Relaxed structures: WTiO4

Biaxial strain was applied to WTiO4 in the (001) plane. Positive strain is tensile. Indices refer to the conventional cell of the ordered crystal (Imm2). The atoms and the rest of the lattice relaxed, so that the only stress is the imposed one.

WTiO4 (Imm2), +1.2% biaxial strain in the (001) plane, relaxed in PBEsol:
{"group": "Imm2", "cell": {"a": 4.045, "b": 6.624, "c": 7.182}, "sites": [["O", "2a", 0, 0, 0.134], ["O", "2b", 0, 0.5, 0.366], ["O", "4d", 0, 0.2546, 0.7506], ["Ti", "2a", 0, 0, 0.8655], ["W", "2b", 0, 0.5, 0.6334]]}

WTiO4 (Imm2), +2.4% biaxial strain in the (001) plane, relaxed in PBEsol:
{"group": "Imm2", "cell": {"a": 4.093, "b": 6.702, "c": 7.001}, "sites": [["O", "2a", 0, 0, 0.137], ["O", "2b", 0, 0.5, 0.3615], ["O", "4d", 0, 0.2554, 0.7515], ["Ti", "2a", 0, 0, 0.8633], ["W", "2b", 0, 0.5, 0.6351]]}

WTiO4 (Imm2), +3.6% biaxial strain in the (001) plane, relaxed in PBEsol:
{"group": "Imm2", "cell": {"a": 4.141, "b": 6.781, "c": 6.821}, "sites": [["O", "2a", 0, 0, 0.1402], ["O", "2b", 0, 0.5, 0.3568], ["O", "4d", 0, 0.2563, 0.7526], ["Ti", "2a", 0, 0, 0.8609], ["W", "2b", 0, 0.5, 0.6369]]}

WTiO4 (Imm2), +3.6% biaxial strain in the (001) plane, other dimensions held, relaxed in PBEsol:
{"group": "Imm2", "cell": {"a": 4.141, "b": 6.781, "c": 7.354}, "sites": [["O", "2a", 0, 0, 0.1267], ["O", "2b", 0, 0.5, 0.374], ["O", "4d", 0, 0.2567, 0.7495], ["Ti", "2a", 0, 0, 0.8646], ["W", "2b", 0, 0.5, 0.6357]]}
